Relaxed structures: ZrGeO4

In ZrGeO4, one Ge atom in 4 was replaced by Pd, Ag or Sn. All runs used one cell of 24 atoms, in which the atoms and the lattice relaxed.

Pd substituting for Ge in ZrGeO4 (I41/a), 1 in 4, relaxed in HSE06:
24
Lattice="-2.4335 -2.3323 -5.2404 2.4335 2.3323 -5.2404 5.15 -4.9478 0" pbc="T T T"
Ge 2.575 -2.485 -10.423
O 3.852 -3.382 -9.602
O 1.422 -1.414 -9.539
Zr 5.079 -2.545 -7.798
Zr 0.071 -2.403 -7.767
O 3.445 -3.661 -6.982
O 1.694 -1.309 -7.011
O 5.977 -3.683 -6.059
O 0.949 -3.533 -6.08
O 4.182 -1.406 -6.059
O -0.807 -1.273 -6.08
Zr 2.625 -2.534 -5.274
Ge 5.15 -4.937 -5.183
O 3.873 -4.04 -4.362
O 1.153 -1.06 -4.298
O 6.405 -3.514 -3.501
O 3.754 -1.575 -3.501
O 3.557 -6.44 -3.437
O 1.734 -3.314 -3.437
Pd 0.071 -2.403 -3.067
Ge 5.079 -2.545 -2.764
O 0.881 -1.165 -1.771
O 4.28 -3.761 -1.742
Zr 5.1 -4.888 -0.033

Pd substituting for Ge in ZrGeO4 (I41/a), 1 in 4, relaxed in PBEsol:
24
Lattice="-2.4313 -2.3223 -5.2195 2.4313 2.3223 -5.2195 5.1884 -4.9716 0" pbc="T T T"
Ge 2.59 -2.51 -10.355
O 3.868 -3.44 -9.535
O 1.423 -1.408 -9.49
Zr 5.107 -2.568 -7.76
Zr 0.081 -2.404 -7.731
O 1.698 -1.323 -6.953
O 3.472 -3.685 -6.945
O 6.015 -3.707 -6.059
O 0.965 -3.551 -6.063
O 4.199 -1.428 -6.059
O -0.802 -1.257 -6.063
Zr 2.63 -2.54 -5.271
Ge 5.193 -4.947 -5.136
O 3.915 -4.017 -4.316
O 1.172 -1.078 -4.27
O 6.45 -3.575 -3.51
O 3.764 -1.56 -3.51
O 3.603 -6.444 -3.441
O 1.748 -3.335 -3.441
Pd 0.081 -2.404 -3.05
Ge 5.107 -2.568 -2.796
O 4.311 -3.773 -1.726
O 0.896 -1.163 -1.734
Zr 5.153 -4.917 -0.052

Pd substituting for Ge in ZrGeO4 (I41/a), 1 in 4, relaxed in r2SCAN:
24
Lattice="-2.4443 -2.3418 -5.2568 2.4443 2.3418 -5.2568 5.1647 -4.9596 0" pbc="T T T"
Ge 2.581 -2.49 -10.459
O 3.86 -3.387 -9.634
O 1.415 -1.427 -9.571
Zr 5.096 -2.549 -7.822
Zr 0.069 -2.411 -7.795
O 3.455 -3.671 -7.005
O 1.693 -1.317 -7.021
O 5.997 -3.695 -6.082
O 0.949 -3.545 -6.096
O 4.195 -1.402 -6.082
O -0.81 -1.277 -6.096
Zr 2.634 -2.539 -5.292
Ge 5.166 -4.95 -5.203
O 3.887 -4.053 -4.378
O 1.168 -1.052 -4.314
O 3.555 -6.461 -3.45
O 6.424 -3.518 -3.51
O 1.748 -3.32 -3.45
O 3.768 -1.58 -3.51
Pd 0.069 -2.411 -3.073
Ge 5.096 -2.549 -2.77
O 0.89 -1.163 -1.764
O 4.292 -3.768 -1.748
Zr 5.113 -4.9 -0.035

Ag substituting for Ge in ZrGeO4 (I41/a), 1 in 4, spin-polarized, relaxed in HSE06:
24
Lattice="-2.4717 -2.5327 -5.2556 2.4717 2.5327 -5.2556 4.7898 -4.9119 0" pbc="T T T"
O 1.066 -1.613 -9.741
O 3.663 -3.277 -9.636
Ge 2.357 -4.95 -7.823
Ag 2.433 0.038 -7.412
O 1.563 -1.629 -7.099
O 3.278 -3.658 -6.986
O 5.751 -3.678 -6.158
O 3.905 -1.157 -6.158
O 0.786 -3.702 -6.126
O -0.862 -1.286 -6.126
Ge -0.006 -0.009 -5.272
Zr 2.375 -7.374 -5.232
Zr 2.338 -2.527 -5.232
O 1.329 -0.843 -4.485
O 3.522 -4.091 -4.381
O 1.312 -3.357 -3.49
O 6.079 -3.239 -3.527
O -1.389 -1.631 -3.49
O 3.578 -1.596 -3.527
Zr 2.433 0.038 -2.741
Zr 2.357 -4.95 -2.649
O 0.832 -0.827 -1.843
O 3.907 -3.71 -1.73
Ge 2.401 -2.447 -0.016

Ag substituting for Ge in ZrGeO4 (I41/a), 1 in 4, spin-polarized, relaxed in PBEsol:
24
Lattice="-2.4785 -2.5405 -5.2366 2.4785 2.5405 -5.2366 4.7957 -4.9199 0" pbc="T T T"
O 1.064 -1.607 -9.691
O 3.659 -3.29 -9.586
Ge 2.358 -4.96 -7.779
Ag 2.438 0.04 -7.389
O 1.562 -1.645 -7.057
O 3.3 -3.662 -6.943
O 0.798 -3.713 -6.129
O 5.772 -3.679 -6.144
O -0.878 -1.287 -6.129
O 3.9 -1.16 -6.144
Ge -0.004 -0.015 -5.256
Zr 2.37 -7.386 -5.203
Zr 2.345 -2.534 -5.203
O 1.334 -0.853 -4.455
O 3.535 -4.09 -4.35
O 1.314 -3.378 -3.5
O 6.084 -3.248 -3.529
O -1.395 -1.622 -3.5
O 3.588 -1.591 -3.529
Zr 2.358 -4.96 -2.653
Zr 2.438 0.04 -2.727
O 0.836 -0.815 -1.82
O 3.893 -3.718 -1.706
Ge 2.402 -2.445 -0.019

Ag substituting for Ge in ZrGeO4 (I41/a), 1 in 4, spin-polarized, relaxed in r2SCAN:
24
Lattice="-2.4787 -2.5401 -5.27 2.4787 2.5401 -5.27 4.8106 -4.9331 0" pbc="T T T"
O 1.072 -1.614 -9.762
O 3.666 -3.292 -9.665
Ge 2.369 -4.97 -7.845
Ag 2.442 0.037 -7.436
O 1.569 -1.649 -7.11
O 3.292 -3.675 -7.008
O 5.774 -3.697 -6.172
O 3.921 -1.163 -6.172
O 0.789 -3.721 -6.145
O -0.863 -1.286 -6.145
Ge -0.074 -4.992 -5.283
Ge 0.001 -0.015 -5.283
Zr 2.387 -7.394 -5.242
Zr 2.35 -2.545 -5.242
O 1.333 -0.852 -4.492
O 3.55 -4.108 -4.395
O 1.325 -3.38 -3.509
O 6.1 -3.254 -3.538
O -1.398 -1.627 -3.509
O 3.594 -1.606 -3.538
Zr 2.369 -4.97 -2.662
Zr 2.442 0.037 -2.747
O 0.836 -0.817 -1.84
O 3.924 -3.725 -1.738

Sn substituting for Ge in ZrGeO4 (I41/a), 1 in 4, relaxed in HSE06:
24
Lattice="-2.4602 -2.4553 -5.2801 2.4602 2.4553 -5.2801 4.9382 -4.9284 0" pbc="T T T"
O 3.726 -3.329 -9.717
O 1.21 -1.549 -9.642
Zr 0.004 -2.46 -7.885
O 3.328 -3.614 -7.073
O 1.572 -1.444 -6.983
O 5.847 -3.685 -6.176
O 4.021 -1.252 -6.176
O 0.86 -3.645 -6.134
O -0.852 -1.274 -6.134
Zr 2.466 -7.331 -5.287
Zr 2.481 -2.517 -5.287
Ge 0.028 -0.007 -5.273
Ge 4.902 -0.002 -5.273
O 3.682 -4.063 -4.437
O 1.259 -0.915 -4.362
O 1.469 -3.365 -3.557
O -1.46 -1.555 -3.557
O 6.242 -3.331 -3.508
O 3.625 -1.606 -3.508
Zr 2.474 -4.924 -2.663
Sn 0.004 -2.46 -2.653
Ge 4.934 -2.469 -2.661
O 4.08 -3.778 -1.793
O 0.898 -1.02 -1.703

Sn substituting for Ge in ZrGeO4 (I41/a), 1 in 4, relaxed in PBEsol:
24
Lattice="-2.4612 -2.4529 -5.2724 2.4612 2.4529 -5.2724 4.953 -4.9362 0" pbc="T T T"
O 3.732 -3.349 -9.689
O 1.218 -1.533 -9.612
Zr 0.008 -2.461 -7.871
O 3.347 -3.618 -7.053
O 1.567 -1.442 -6.957
O 5.87 -3.691 -6.178
O 4.021 -1.261 -6.178
O 0.877 -3.646 -6.137
O -0.862 -1.275 -6.137
Zr 2.476 -7.337 -5.282
Zr 2.492 -2.52 -5.282
Ge 0.03 -0.008 -5.263
Ge 4.908 -0.007 -5.263
O 3.697 -4.056 -4.416
O 1.259 -0.935 -4.339
O 1.483 -3.379 -3.564
O -1.468 -1.542 -3.564
O 6.261 -3.355 -3.515
O 3.63 -1.596 -3.515
Zr 2.484 -4.929 -2.655
Sn 0.008 -2.461 -2.665
Ge 4.945 -2.476 -2.666
O 4.083 -3.787 -1.78
O 0.909 -1.026 -1.685

Sn substituting for Ge in ZrGeO4 (I41/a), 1 in 4, relaxed in r2SCAN:
24
Lattice="-2.4657 -2.4584 -5.2986 2.4657 2.4584 -5.2986 4.9567 -4.9422 0" pbc="T T T"
O 3.734 -3.34 -9.752
O 1.222 -1.547 -9.672
Zr 0.006 -2.465 -7.91
O 3.34 -3.627 -7.099
O 1.579 -1.447 -7.007
O 0.865 -3.655 -6.154
O 5.868 -3.7 -6.197
O -0.853 -1.275 -6.154
O 4.033 -1.255 -6.197
Zr 2.477 -7.347 -5.307
Zr 2.492 -2.525 -5.307
Ge 0.029 -0.008 -5.29
Ge 4.915 -0.005 -5.29
O 3.701 -4.073 -4.454
O 1.256 -0.924 -4.373
O 1.482 -3.375 -3.568
O -1.469 -1.555 -3.568
O 6.262 -3.345 -3.52
O 3.639 -1.61 -3.52
Zr 2.485 -4.936 -2.669
Sn 0.006 -2.465 -2.674
Ge 4.95 -2.477 -2.675
O 4.095 -3.787 -1.8
O 0.9 -1.024 -1.709
